Relaxed structures: HfTiZr2O8

In HfTiZr2O8, every O atom was replaced by S or Se. Each began in the structure of HfTiZr2O8, and the atoms and the lattice relaxed within its symmetry.

HfTiZr2O8 (I-42m), relaxed in PBE (VASP):
{"group": "I-42m", "cell": {"a": 5.062, "c": 10.511}, "sites": [["Hf", "2b", 0, 0, 0.5], ["O", "8i", 0.2053, 0.2053, 0.6574], ["O", "8i", 0.2241, 0.2241, 0.9099], ["Ti", "2a", 0, 0, 0], ["Zr", "4d", 0, 0.5, 0.25]]}

HfTiZr2S8 (I-42m), unstable to distortion according to a learned potential, relaxed in PBE (VASP):
{"group": "I-42m", "cell": {"a": 6.19, "c": 12.851}, "sites": [["Hf", "2b", 0, 0, 0.5], ["S", "8i", 0.1949, 0.1949, 0.6595], ["S", "8i", 0.2268, 0.2268, 0.9074], ["Ti", "2a", 0, 0, 0], ["Zr", "4d", 0, 0.5, 0.25]]}
